Relaxed structures: Mo4Se5Te3

In Mo4Se5Te3, every Mo atom was replaced by Ti or W. Each began in the structure of Mo4Se5Te3, and the atoms and the lattice relaxed within its symmetry.

Mo4Se5Te3 (Pm), relaxed in r2SCAN+D3(BJ):
{"group": "Pm", "cell": {"a": 5.86, "b": 3.388, "c": 13.568, "beta": 90.85}, "sites": [["Mo", "1a", 0.3328, 0, 0.2568], ["Mo", "1a", 0.6826, 0, 0.7461], ["Mo", "1b", 0.1625, 0.5, 0.7467], ["Mo", "1b", 0.8222, 0.5, 0.2566], ["Se", "1a", 0.6573, 0, 0.136], ["Se", "1a", 0.6668, 0, 0.3781], ["Se", "1b", 0.1634, 0.5, 0.3742], ["Se", "1b", 0.8341, 0.5, 0.6244], ["Se", "1b", 0.8411, 0.5, 0.8682], ["Te", "1a", 0.3357, 0, 0.612], ["Te", "1a", 0.3465, 0, 0.8807], ["Te", "1b", 0.1549, 0.5, 0.1201]]}

Ti4Se5Te3 (Pm), relaxed in PBE+D3(BJ):
{"group": "Pm", "cell": {"a": 6.136, "b": 3.516, "c": 12.841, "beta": 91.95}, "sites": [["Se", "1a", 0.6601, 0, 0.1321], ["Se", "1a", 0.6746, 0, 0.3827], ["Se", "1b", 0.1709, 0.5, 0.375], ["Se", "1b", 0.8248, 0.5, 0.62], ["Se", "1b", 0.8408, 0.5, 0.8727], ["Te", "1a", 0.3265, 0, 0.6066], ["Te", "1a", 0.3459, 0, 0.8866], ["Te", "1b", 0.1572, 0.5, 0.1135], ["Ti", "1a", 0.3419, 0, 0.261], ["Ti", "1a", 0.6774, 0, 0.7464], ["Ti", "1b", 0.1528, 0.5, 0.7462], ["Ti", "1b", 0.827, 0.5, 0.2573]]}

W4Se5Te3 (Pm), relaxed in r2SCAN+D3(BJ):
{"group": "Pm", "cell": {"a": 5.855, "b": 3.386, "c": 13.625, "beta": 90.84}, "sites": [["Se", "1a", 0.6573, 0, 0.136], ["Se", "1a", 0.6669, 0, 0.378], ["Se", "1b", 0.1632, 0.5, 0.3741], ["Se", "1b", 0.834, 0.5, 0.6244], ["Se", "1b", 0.8411, 0.5, 0.8683], ["Te", "1a", 0.3359, 0, 0.6122], ["Te", "1a", 0.3465, 0, 0.8806], ["Te", "1b", 0.155, 0.5, 0.1201], ["W", "1a", 0.3329, 0, 0.2567], ["W", "1a", 0.6833, 0, 0.7462], ["W", "1b", 0.162, 0.5, 0.7467], ["W", "1b", 0.822, 0.5, 0.2566]]}

W4Se5Te3 (Pm), relaxed in PBE+D3(BJ):
{"group": "Pm", "cell": {"a": 5.813, "b": 3.363, "c": 13.28, "beta": 90.83}, "sites": [["Se", "1a", 0.6577, 0, 0.1306], ["Se", "1a", 0.6674, 0, 0.3824], ["Se", "1b", 0.1633, 0.5, 0.3784], ["Se", "1b", 0.8339, 0.5, 0.6199], ["Se", "1b", 0.8405, 0.5, 0.8738], ["Te", "1a", 0.3355, 0, 0.6076], ["Te", "1a", 0.3467, 0, 0.8862], ["Te", "1b", 0.1549, 0.5, 0.1147], ["W", "1a", 0.3331, 0, 0.2564], ["W", "1a", 0.6829, 0, 0.7466], ["W", "1b", 0.162, 0.5, 0.7473], ["W", "1b", 0.8221, 0.5, 0.2561]]}

W4Se5Te3 (Pm), relaxed in r2SCAN+D3(BJ)-ATM:
{"group": "Pm", "cell": {"a": 5.864, "b": 3.391, "c": 13.778, "beta": 90.87}, "sites": [["Se", "1a", 0.6569, 0, 0.1375], ["Se", "1a", 0.6667, 0, 0.3766], ["Se", "1b", 0.1633, 0.5, 0.3728], ["Se", "1b", 0.834, 0.5, 0.6259], ["Se", "1b", 0.8415, 0.5, 0.8668], ["Te", "1a", 0.336, 0, 0.6136], ["Te", "1a", 0.3467, 0, 0.8791], ["Te", "1b", 0.1548, 0.5, 0.1216], ["W", "1a", 0.3326, 0, 0.2566], ["W", "1a", 0.6833, 0, 0.7462], ["W", "1b", 0.1623, 0.5, 0.7466], ["W", "1b", 0.8219, 0.5, 0.2566]]}

Ti4Se5Te3 (Pm), held on the lattice of Mo4Se5Te3, relaxed in r2SCAN+D3(BJ):
{"group": "Pm", "cell": {"a": 5.86, "b": 3.388, "c": 13.57, "beta": 90.85}, "sites": [["Se", "1a", 0.6549, 0, 0.1383], ["Se", "1a", 0.6632, 0, 0.3786], ["Se", "1b", 0.161, 0.5, 0.3736], ["Se", "1b", 0.8385, 0.5, 0.6244], ["Se", "1b", 0.8456, 0.5, 0.8658], ["Te", "1a", 0.3379, 0, 0.6066], ["Te", "1a", 0.3522, 0, 0.8845], ["Te", "1b", 0.1509, 0.5, 0.1172], ["Ti", "1a", 0.3314, 0, 0.2617], ["Ti", "1a", 0.68, 0, 0.7438], ["Ti", "1b", 0.1632, 0.5, 0.7473], ["Ti", "1b", 0.8215, 0.5, 0.2581]]}

Ti4Se5Te3 (Pm), held on the lattice of Mo4Se5Te3, relaxed in PBE+D3(BJ):
{"group": "Pm", "cell": {"a": 5.808, "b": 3.36, "c": 13.228, "beta": 90.8}, "sites": [["Se", "1a", 0.6542, 0, 0.1335], ["Se", "1a", 0.6631, 0, 0.3831], ["Se", "1b", 0.1609, 0.5, 0.3783], ["Se", "1b", 0.8395, 0.5, 0.6195], ["Se", "1b", 0.846, 0.5, 0.871], ["Te", "1a", 0.3382, 0, 0.6006], ["Te", "1a", 0.3542, 0, 0.8907], ["Te", "1b", 0.1486, 0.5, 0.1114], ["Ti", "1a", 0.3325, 0, 0.2622], ["Ti", "1a", 0.6795, 0, 0.7438], ["Ti", "1b", 0.1618, 0.5, 0.7476], ["Ti", "1b", 0.8215, 0.5, 0.2583]]}
